Relaxed structures: SrPtNiGa2

In SrPtNiGa2, one Ni atom in 6 was replaced by Cu or Au. All runs used one cell of 30 atoms, in which the atoms and the lattice relaxed.

SrPtNiGa2 (Cmme), relaxed in r2SCAN:
{"group": "Cmme", "cell": {"a": 6.122, "b": 6.126, "c": 10.001}, "sites": [["Ga", "4b", 0.25, 0, 0.5], ["Ga", "4g", 0, 0.25, 0.1053], ["Ni", "4a", 0.25, 0, 0], ["Pt", "4g", 0, 0.25, 0.3641], ["Sr", "4g", 0, 0.25, 0.7616]]}

SrPtNiGa2 (Cmme), relaxed in PBEsol:
{"group": "Cmme", "cell": {"a": 6.088, "b": 6.09, "c": 9.929}, "sites": [["Ga", "4b", 0.25, 0, 0.5], ["Ga", "4g", 0, 0.25, 0.1056], ["Ni", "4a", 0.25, 0, 0], ["Pt", "4g", 0, 0.25, 0.3632], ["Sr", "4g", 0, 0.25, 0.7624]]}

Cu substituting for Ni in SrPtNiGa2 (Cmme), 1 in 6, relaxed in r2SCAN:
{"group": "C222", "cell": {"a": 6.148, "b": 18.445, "c": 9.974}, "sites": [["Cu", "2a", 0, 0, 0], ["Ga", "2c", 0, 0.5, 0.5], ["Ga", "2d", 0, 0, 0.5], ["Ga", "4h", 0, 0.166, 0.5], ["Ga", "4h", 0, 0.3341, 0.5], ["Ga", "4k", 0.25, 0.25, 0.8928], ["Ga", "8l", 0.2456, 0.4145, 0.1051], ["Ni", "2b", 0, 0.5, 0], ["Ni", "4g", 0, 0.1687, 0], ["Ni", "4g", 0, 0.3316, 0], ["Pt", "4k", 0.25, 0.25, 0.6335], ["Pt", "8l", 0.2499, 0.083, 0.3637], ["Sr", "4k", 0.25, 0.25, 0.2403], ["Sr", "8l", 0.2497, 0.4163, 0.7612]]}

Cu substituting for Ni in SrPtNiGa2 (Cmme), 1 in 6, relaxed in PBEsol:
{"group": "C222", "cell": {"a": 6.112, "b": 18.341, "c": 9.899}, "sites": [["Cu", "2a", 0, 0, 0], ["Ga", "2c", 0, 0.5, 0.5], ["Ga", "2d", 0, 0, 0.5], ["Ga", "4h", 0, 0.1659, 0.5], ["Ga", "4h", 0, 0.3342, 0.5], ["Ga", "4k", 0.25, 0.25, 0.8919], ["Ga", "8l", 0.2458, 0.4144, 0.1052], ["Ni", "2b", 0, 0.5, 0], ["Ni", "4g", 0, 0.1688, 0], ["Ni", "4g", 0, 0.3313, 0], ["Pt", "4k", 0.25, 0.25, 0.6341], ["Pt", "8l", 0.2498, 0.0829, 0.3627], ["Sr", "4k", 0.25, 0.25, 0.2396], ["Sr", "8l", 0.2495, 0.4163, 0.7619]]}

Au substituting for Ni in SrPtNiGa2 (Cmme), 1 in 6, relaxed in r2SCAN:
{"group": "C222", "cell": {"a": 6.168, "b": 18.572, "c": 9.987}, "sites": [["Au", "2a", 0, 0, 0], ["Ga", "2c", 0, 0.5, 0.5], ["Ga", "2d", 0, 0, 0.5], ["Ga", "4h", 0, 0.1657, 0.5], ["Ga", "4h", 0, 0.3339, 0.5], ["Ga", "4k", 0.25, 0.25, 0.8899], ["Ga", "8l", 0.2332, 0.4106, 0.1085], ["Ni", "2b", 0, 0.5, 0], ["Ni", "4g", 0, 0.1694, 0], ["Ni", "4g", 0, 0.3274, 0], ["Pt", "4k", 0.25, 0.25, 0.6316], ["Pt", "8l", 0.2489, 0.4169, 0.3652], ["Sr", "4k", 0.25, 0.25, 0.2426], ["Sr", "8l", 0.248, 0.0838, 0.7592]]}

Au substituting for Ni in SrPtNiGa2 (Cmme), 1 in 6, relaxed in PBEsol:
{"group": "C222", "cell": {"a": 6.132, "b": 18.458, "c": 9.918}, "sites": [["Au", "2a", 0, 0, 0], ["Ga", "2c", 0, 0.5, 0.5], ["Ga", "2d", 0, 0, 0.5], ["Ga", "4h", 0, 0.1657, 0.5], ["Ga", "4h", 0, 0.3339, 0.5], ["Ga", "4k", 0.25, 0.25, 0.889], ["Ga", "8l", 0.2331, 0.4106, 0.1086], ["Ni", "2b", 0, 0.5, 0], ["Ni", "4g", 0, 0.1692, 0], ["Ni", "4g", 0, 0.3271, 0], ["Pt", "4k", 0.25, 0.25, 0.6323], ["Pt", "8l", 0.2491, 0.4169, 0.3644], ["Sr", "4k", 0.25, 0.25, 0.2417], ["Sr", "8l", 0.2483, 0.0839, 0.7597]]}
